Relaxed structures: NaNbO3

Biaxial strain was applied to NaNbO3 in the (0001) plane. Positive strain is tensile. The atoms and the rest of the lattice relaxed, so that the only stress is the imposed one.

NaNbO3 (R-3), relaxed in vdW-DF2 (VASP):
{"group": "R-3", "cell": {"a": 5.448, "c": 15.774}, "sites": [["Na", "6c", 0, 0, 0.1422], ["Nb", "6c", 0, 0, 0.3532], ["O", "18f", 0.0093, 0.6165, 0.9275]]}

NaNbO3 (R-3), -2% biaxial strain in the (0001) plane, relaxed in r2SCAN (our DFT code):
{"group": "R-3", "cell": {"a": 5.235, "c": 15.753}, "sites": [["Na", "6c", 0, 0, 0.1446], ["Nb", "6c", 0, 0, 0.3517], ["O", "18f", 0.0132, 0.6219, 0.9283]]}

NaNbO3 (R-3), -2% biaxial strain in the (0001) plane, relaxed in PBEsol (our DFT code):
{"group": "R-3", "cell": {"a": 5.224, "c": 15.824}, "sites": [["Na", "6c", 0, 0, 0.1438], ["Nb", "6c", 0, 0, 0.3507], ["O", "18f", 0.0136, 0.393, 0.9286]]}

NaNbO3 (R-3), -2% biaxial strain in the (0001) plane, relaxed in vdW-DF2 (VASP):
{"group": "R-3", "cell": {"a": 5.339, "c": 15.978}, "sites": [["Na", "6c", 0, 0, 0.1445], ["Nb", "6c", 0, 0, 0.353], ["O", "18f", 0.0118, 0.3886, 0.9279]]}

NaNbO3 (R-3), -1% biaxial strain in the (0001) plane, relaxed in r2SCAN (our DFT code):
{"group": "R-3", "cell": {"a": 5.289, "c": 15.644}, "sites": [["Na", "6c", 0, 0, 0.1433], ["Nb", "6c", 0, 0, 0.3517], ["O", "18f", 0.0121, 0.6181, 0.928]]}

NaNbO3 (R-3), -1% biaxial strain in the (0001) plane, relaxed in PBEsol (our DFT code):
{"group": "R-3", "cell": {"a": 5.278, "c": 15.714}, "sites": [["Na", "6c", 0, 0, 0.1425], ["Nb", "6c", 0, 0, 0.3507], ["O", "18f", 0.0126, 0.6167, 0.9283]]}

NaNbO3 (R-3), -1% biaxial strain in the (0001) plane, relaxed in vdW-DF2 (VASP):
{"group": "R-3", "cell": {"a": 5.394, "c": 15.871}, "sites": [["Na", "6c", 0, 0, 0.1433], ["Nb", "6c", 0, 0, 0.353], ["O", "18f", 0.0106, 0.6198, 0.9277]]}

NaNbO3 (R-3), +1% biaxial strain in the (0001) plane, relaxed in r2SCAN (our DFT code):
{"group": "R-3", "cell": {"a": 5.396, "c": 15.446}, "sites": [["Na", "6c", 0, 0, 0.141], ["Nb", "6c", 0, 0, 0.352], ["O", "18f", 0.0097, 0.3985, 0.9276]]}

NaNbO3 (R-3), +1% biaxial strain in the (0001) plane, relaxed in PBEsol (our DFT code):
{"group": "R-3", "cell": {"a": 5.384, "c": 15.514}, "sites": [["Na", "6c", 0, 0, 0.1403], ["Nb", "6c", 0, 0, 0.351], ["O", "18f", 0.0104, 0.6096, 0.9279]]}

NaNbO3 (R-3), +1% biaxial strain in the (0001) plane, relaxed in vdW-DF2 (VASP):
{"group": "R-3", "cell": {"a": 5.503, "c": 15.68}, "sites": [["Na", "6c", 0, 0, 0.1412], ["Nb", "6c", 0, 0, 0.3533], ["O", "18f", 0.0078, 0.6136, 0.9274]]}

NaNbO3 (R-3), +2% biaxial strain in the (0001) plane, relaxed in r2SCAN (our DFT code):
{"group": "R-3", "cell": {"a": 5.449, "c": 15.359}, "sites": [["Na", "6c", 0, 0, 0.1401], ["Nb", "6c", 0, 0, 0.3523], ["O", "18f", 0.0083, 0.4003, 0.9274]]}

NaNbO3 (R-3), +2% biaxial strain in the (0001) plane, relaxed in PBEsol (our DFT code):
{"group": "R-3", "cell": {"a": 5.438, "c": 15.425}, "sites": [["Na", "6c", 0, 0, 0.1394], ["Nb", "6c", 0, 0, 0.3513], ["O", "18f", 0.0092, 0.6064, 0.9277]]}

NaNbO3 (R-3), +2% biaxial strain in the (0001) plane, relaxed in vdW-DF2 (VASP):
{"group": "R-3", "cell": {"a": 5.557, "c": 15.597}, "sites": [["Na", "6c", 0, 0, 0.1402], ["Nb", "6c", 0, 0, 0.3536], ["O", "18f", 0.0063, 0.6107, 0.9272]]}

NaNbO3 (R-3), +2% biaxial strain in the (0001) plane, other dimensions held, relaxed in r2SCAN (our DFT code):
{"group": "R-3", "cell": {"a": 5.449, "c": 15.541}, "sites": [["Na", "6c", 0, 0, 0.1407], ["Nb", "6c", 0, 0, 0.352], ["O", "18f", 0.0081, 0.4006, 0.9281]]}

NaNbO3 (R-3), +2% biaxial strain in the (0001) plane, other dimensions held, relaxed in PBEsol (our DFT code):
{"group": "R-3", "cell": {"a": 5.438, "c": 15.61}, "sites": [["Na", "6c", 0, 0, 0.1399], ["Nb", "6c", 0, 0, 0.351], ["O", "18f", 0.009, 0.6059, 0.9284]]}

NaNbO3 (R-3), +2% biaxial strain in the (0001) plane, other dimensions held, relaxed in vdW-DF2 (VASP):
{"group": "R-3", "cell": {"a": 5.557, "c": 15.771}, "sites": [["Na", "6c", 0, 0, 0.1407], ["Nb", "6c", 0, 0, 0.3533], ["O", "18f", 0.0061, 0.6104, 0.9278]]}
